Computed properties of V2W6Sn (Immm)

V2W6Sn was derived from V8Sn (I4/mmm) by replacing 75% of the V by W in an ordered pattern.

Method
r2SCAN: meta-GGA DFT (VASP), gave the structure
PET-OMAD-S: machine-learned potential, relaxed for itself

Computing times, on virtual CPUs of a shared Intel Xeon server
Method | k-points | One run
r2SCAN (VASP) | 11×11×11 | not given
r2SCAN (GPAW) | 11×11×11 | 25 min on 8 CPUs
PET-OMAD-S | n/a | under 1 s on 1 CPU
One run is the wall time to compute the 9-atom cell from scratch, at fixed geometry with those k-points, plus any analysis of its bands, orbitals and charges, which differs between methods.

The density of states is a broadened average over interpolated bands, and can be 20% or more from the value at the Fermi level itself.

Structure
The crystal is orthorhombic (Immm). Its primitive cell in extended XYZ format, in Å:
9
Lattice="0 0 -3.1582 4.7439 -4.7755 -1.5791 -4.7439 -4.7755 1.5791" pbc="T T T"
W -1.646 -1.666 -1.579
W 1.646 -7.885 -1.579
W 1.646 -1.666 -1.579
W -1.646 -7.885 -1.579
W -1.556 -4.776 -1.579
W 1.556 -4.776 -1.579
V 0 -6.35 0
V 0 -3.201 0
Sn 0 0 0

Properties
Method | Formation energy (eV/atom) | Volume per atom (Å³) | Bulk modulus (GPa) | Density of states within 0.4 eV of E_F (states/eV per atom)
r2SCAN | 0.139 | 15.90 | n/a | 0.69
PET-OMAD-S | 0.099 | 15.59 | 242 | n/a

It has no band gap in r2SCAN, and the states at the Fermi level are mainly W d and V d.

Stability
At 0 K, PET-OMAD-S finds no imaginary vibration in a supercell of 18 atoms. In r2SCAN it is unstable against its elements.